Crystal record: AsGaAl2N4 (Pm)

This crystal was derived from InGaAl2N4 (Pm; itself made from GaAl3N4 by substitution) by replacing In by As.

How was it computed?
We optimised the atoms and lattice with plane-wave PBEsol in VASP, keeping the symmetry. We then ran the hybrid HSEsol (VASP) on the result. For comparison we relaxed it with the machine-learned potential MACE-MPA-0.

Computing times, on virtual CPUs of a shared server
Method | k-points | One run
PBEsol (VASP) | 5×9×5 | 97 s on 1 CPU
HSEsol (VASP) | 3×5×3 | 8.6 min on 2 CPUs
MACE-MPA-0 | n/a | under 1 s on 1 CPU
One run is the wall time to compute the 8-atom cell from scratch, at fixed geometry with those k-points, plus any analysis of its bands, orbitals and charges, which differs between methods.

The HSEsol k-mesh misses a band edge, which was reached by a step of 0.40 eV along the PBEsol bands.

What does the calculation predict?
Property | PBEsol | HSEsol | MACE-MPA-0
Band gap (eV) | 0.14 | 0.85 | n/a
Formation energy (eV/atom) | −0.608 | n/a | −0.559
Volume per atom (Å³) | 11.50 | n/a | 12.24

What is known of its stability?
At 0 K, MACE-MPA-0 finds it unstable against strain.

Where are the atoms?
The crystal is monoclinic (Pm). Its primitive cell in POSCAR format:
AsGaAl2N4
1.0
-0.289 5.4646 0
0 0 3.1138
5.4209 -0.2888 0
N Al Ga As
4 2 1 1
Direct
0.1387 0 0.6952
0.0513 0.5 0.2031
0.6687 0.5 0.7981
0.6236 0 0.3213
0.0215 0.5 0.8571
0.9872 0 0.3586
0.4949 0 0.6496
0.4976 0.5 0.1171

Al has 4 N at 1.82 to 1.98 Å; Ga has 4 N at 1.95 to 1.99 Å; As has 3 N at 1.99 to 2.05 Å.